Crystal record: BaRhIrAl2 (I-4m2)

BaRhIrAl2 was derived from BaRhIrSn2 (I-4m2) by replacing Sn by Al.

The geometry is from r2SCAN (500 eV cutoff) under symmetry constraints. Values from PBEsol follow a separate relaxation.

Computing times, on virtual CPUs of a shared AMD EPYC server
Method | k-points | One run
r2SCAN | 8×8×8 | 57 s on 1 CPU
PBEsol | 8×8×8 | 34 s on 1 CPU
r2SCAN+rVV10+SOC | 8×8×8 | 98 s on 1 CPU
HSE06 | 7×7×7 | 77 s on 4 CPUs
PBEsol+DMFT (w2dynamics) | 8×8×8 | not given
One run is the wall time to compute the 5-atom cell from scratch, at fixed geometry with those k-points, plus any analysis of its bands, orbitals and charges, which differs between methods. DMFT's k-points and times are for primitive cells, which can have fewer atoms, and one run covers its bands and all the iterations of its loop.

The plasma energy is the unscreened one, from the bands' slopes on the Fermi surface, which was sampled on a fine grid of its own, and not on the k-mesh. It is not the plasmon's energy, which is shifted by transitions between bands. Among metals that have been measured, Drude fits to optical data mostly come within 10% of such values for simple and noble metals. They are up to about 40% lower for transition metals and their compounds, and lower still for strongly correlated ones. The mean over directions is a root mean square. Spin-orbit coupling can matter with Ir: in tests on metals with 5d elements, it lowered the plasma energy by 5% typically and 17% at most. The resistivity is only the part that phonons cause in a perfect, ordered crystal, by the Boltzmann equation with harmonic phonons and no thermal expansion. In tests, half of 74 compounds measured 1.1 to 2 times r2SCAN's value, or 1.2 to 2.1 times PBEsol's, in part from their defects. A quarter measured more, carbides often several times as much, and a few about a third less than was computed. Spin-orbit coupling is left out, and can matter with Ir: in tests with Ta, W, Re, Ir and Pt, leaving it out put the resistivity 4 to 36% low. The mean over directions is the inverse of the mean conductivity, and is near a polycrystal's value.

The crystal is tetragonal (I-4m2). Its primitive cell in extended XYZ format, in Å:
5
Lattice="-4.4399 0 0 0 4.4399 0 2.2199 -2.2199 -5.3286" pbc="T T T"
Rh 0 2.22 -2.664
Al -2.22 2.22 -1.611
Al 0 0 -3.718
Ba 0 0 0
Ir -2.22 0 -2.664

Property | r2SCAN | PBEsol
Formation energy (eV/atom) | −0.698 | −0.582
Volume per atom (Å³) | 21.01 | 20.15
Resistivity from phonons at 300 K (mean over directions), in μΩ cm | 24.5 | 23.1
Drude plasma energy (mean over directions), in eV | 2.24 | 2.60

It has no band gap in r2SCAN. It has none in HSE06 either. Dynamical mean-field theory (PBEsol+DMFT in w2dynamics; U = 4.5 eV and J = 0.67 eV on Rh d) describes the paramagnet at 600 K. Such results depend on U and J. The paramagnet is a Fermi liquid. It has a mass enhancement of 1.0 and no large unscreened d moment.

At 0 K, r2SCAN finds no imaginary vibration in a supercell of 135 atoms.